Computed properties of CrRh2 (Cm)

This crystal was modelled from CrIr2 (Cm) by replacing Ir by Rh.

We optimised the atoms and lattice with plane-wave PBEsol, keeping the symmetry. For comparison we relaxed it with the hybrid HSE06, the machine-learned potential MACE-MPA-0 and r2SCAN.

Computing times, on virtual CPUs of a shared AMD EPYC server
Method | k-points | One run
PBEsol | 15×15×6 | 3.2 min on 1 CPU
r2SCAN | 15×15×6 | 2.6 min on 1 CPU
HSE06 | 12×12×5 | 87 s on 16 CPUs
MACE-MPA-0 | n/a | under 1 s on 1 CPU
One run is the wall time to compute the 6-atom cell from scratch, at fixed geometry with those k-points, plus any analysis of its bands, orbitals and charges, which differs between methods.

The properties listed below are for a state with no moment on Cr. HSE06 tends to make a metal's bands too wide and its moments too large, so a GGA is often nearer to measurement. The density of states is a broadened average over interpolated bands, and can be 20% or more from the value at the Fermi level itself.

Monoclinic, Cm (No. 8), with a = 9.580 Å, b = 2.649 Å, c = 6.219 Å, β = 103.8°
Cr 2a (0.999, 0, 0.999), 2a (0.330, 0, 0.668)
Rh 2a (0.046, 0, 0.620), 2a (0.390, 0, 0.273), 2a (0.667, 0, 0.338), 2a (0.725, 0, 0.939)

Formation energy (eV/atom): PBEsol gives −0.073, HSE06 gives 0.342, MACE-MPA-0 gives −0.053, r2SCAN gives 0.041
Volume per atom (Å³): PBEsol gives 12.77, HSE06 gives 12.71, MACE-MPA-0 gives 13.47, r2SCAN gives 12.95
Bulk modulus (GPa): MACE-MPA-0 gives 206
Density of states at E_F (states/eV per atom): PBEsol gives 1.07, HSE06 gives 0.74, r2SCAN gives 1.05

It has no band gap in PBEsol, and the states at the Fermi level are mainly Rh d and Cr d. It has none in HSE06 either.

At 0 K, MACE-MPA-0 finds no imaginary vibration in a supercell of 48 atoms.